Relaxed structures: La2PTe

One point defect at a time was put into La2PTe: P vacancy; Te-on-P antisite; Te interstitial. The perfect cell has 28 atoms. Its lattice was held, and the atoms relaxed.

La2PTe (R3m), relaxed in PBEsol:
{"group": "R3m", "cell": {"a": 4.242, "c": 22.849}, "sites": [["La", "3a", 0, 0, 0.0004], ["La", "3a", 0, 0, 0.1914], ["P", "3a", 0, 0, 0.5949], ["Te", "3a", 0, 0, 0.7632]]}

A neutral P vacancy in La2PTe (R3m), 28-atom cell, relaxed in r2SCAN:
{"group": "R3", "cell": {"a": 11.422, "c": 23.122}, "sites": [["La", "3a", 0, 0, 0.5218], ["La", "3a", 0, 0, 0.7153], ["La", "9b", 0.0472, 0.8091, 0.3812], ["La", "9b", 0.0491, 0.8038, 0.1894], ["La", "9b", 0.1377, 0.4231, 0.7134], ["La", "9b", 0.1428, 0.4283, 0.5225], ["P", "9b", 0.0485, 0.8097, 0.7863], ["P", "9b", 0.1418, 0.4275, 0.1197], ["Te", "3a", 0, 0, 0.9545], ["Te", "9b", 0.0474, 0.8094, 0.6174], ["Te", "9b", 0.1439, 0.4303, 0.9501]]}

A neutral P vacancy in La2PTe (R3m), 28-atom cell, relaxed in PBEsol:
{"group": "R3", "cell": {"a": 11.224, "c": 22.849}, "sites": [["La", "3a", 0, 0, 0.2367], ["La", "3a", 0, 0, 0.4289], ["La", "9b", 0.0476, 0.8095, 0.095], ["La", "9b", 0.0489, 0.8042, 0.904], ["La", "9b", 0.1383, 0.4238, 0.4275], ["La", "9b", 0.1429, 0.4284, 0.2372], ["P", "9b", 0.0485, 0.8095, 0.5003], ["P", "9b", 0.142, 0.4275, 0.8338], ["Te", "3a", 0, 0, 0.6683], ["Te", "9b", 0.0473, 0.809, 0.3319], ["Te", "9b", 0.1438, 0.43, 0.6647]]}

A neutral Te-on-P antisite in La2PTe (R3m), 28-atom cell, relaxed in r2SCAN:
{"group": "R3", "cell": {"a": 11.422, "c": 23.122}, "sites": [["La", "3a", 0, 0, 0.5211], ["La", "3a", 0, 0, 0.7157], ["La", "9b", 0.0469, 0.8088, 0.381], ["La", "9b", 0.0511, 0.7965, 0.192], ["La", "9b", 0.1302, 0.4146, 0.7115], ["La", "9b", 0.1426, 0.4291, 0.5222], ["P", "9b", 0.047, 0.8092, 0.7865], ["P", "9b", 0.1429, 0.4292, 0.1194], ["Te", "3a", 0, 0, 0.1201], ["Te", "3a", 0, 0, 0.9525], ["Te", "9b", 0.0497, 0.8149, 0.6182], ["Te", "9b", 0.145, 0.4316, 0.9496]]}

A neutral Te-on-P antisite in La2PTe (R3m), 28-atom cell, relaxed in PBEsol:
{"group": "R3", "cell": {"a": 11.224, "c": 22.849}, "sites": [["La", "3a", 0, 0, 0.2359], ["La", "3a", 0, 0, 0.4296], ["La", "9b", 0.0465, 0.8084, 0.0947], ["La", "9b", 0.0511, 0.797, 0.9065], ["La", "9b", 0.1304, 0.4149, 0.4254], ["La", "9b", 0.1424, 0.429, 0.2372], ["P", "9b", 0.0469, 0.8094, 0.5006], ["P", "9b", 0.1427, 0.4295, 0.8334], ["Te", "3a", 0, 0, 0.6673], ["Te", "3a", 0, 0, 0.8341], ["Te", "9b", 0.0496, 0.8153, 0.3327], ["Te", "9b", 0.1455, 0.4323, 0.664]]}

A neutral Te interstitial in La2PTe (R3m), 28-atom cell, relaxed in r2SCAN:
29
Lattice="-6.4759 1.2463 7.7072 -4.3172 -4.9851 -7.7072 2.1586 -6.2314 7.7072" pbc="T T T"
Te -4.432 -4.884 -2.198
La -4.646 -7.524 -0.089
La -2.242 -11.158 0.03
La -2.111 -3.791 0.024
La -6.672 -3.584 -0.032
P -2.219 -6.641 0.65
P -2.187 -8.669 1.618
P -8.706 -4.909 1.701
P -2.236 -1.207 1.688
Te -4.571 -4.858 1.831
La -4.363 -9.906 3.236
La -8.727 -2.426 3.295
La -0.092 -2.383 3.315
La -6.754 -6.293 3.431
La -2.068 -6.202 3.388
La -4.359 -2.231 3.4
Te -4.33 -7.449 5.404
Te -6.529 -3.659 5.435
Te -8.8 -7.493 5.511
Te -2.335 -3.731 5.459
Te -4.378 0.132 5.528
Te -0.036 -7.494 5.561
La -6.239 -6.13 7.656
La -2.201 -6.215 7.752
La -4.415 -2.412 7.758
P -4.335 -7.443 9.436
P -2.295 -3.708 9.432
P -6.37 -3.581 9.495
La -4.394 -4.951 11.035

A neutral Te interstitial in La2PTe (R3m), 28-atom cell, relaxed in PBEsol:
29
Lattice="-6.3634 1.2246 7.6162 -4.2423 -4.8986 -7.6162 2.1211 -6.1232 7.6162" pbc="T T T"
Te -4.347 -4.801 -2.168
La -4.591 -7.386 -0.085
La -2.086 -3.696 0.016
La -6.543 -3.533 -0.032
P -2.172 -6.483 0.607
P -2.146 -8.485 1.569
P -8.563 -4.825 1.678
P -2.186 -1.179 1.664
Te -4.479 -4.789 1.809
La -4.288 -9.727 3.205
La -8.567 -2.382 3.264
La -0.094 -2.356 3.294
La -6.637 -6.188 3.397
La -2.037 -6.093 3.355
La -4.276 -2.204 3.369
Te -4.242 -7.329 5.34
Te -2.306 -3.681 5.406
Te -6.422 -3.599 5.37
Te -0.035 -7.362 5.502
Te -8.649 -7.345 5.479
Te -4.298 0.135 5.463
La 2.046 -6.066 7.63
La -6.105 -6.029 7.553
La -2.169 -6.114 7.652
La -4.345 -2.373 7.655
P -4.256 -7.322 9.333
P -2.268 -3.662 9.32
P -6.271 -3.536 9.371
La -4.331 -4.872 10.927
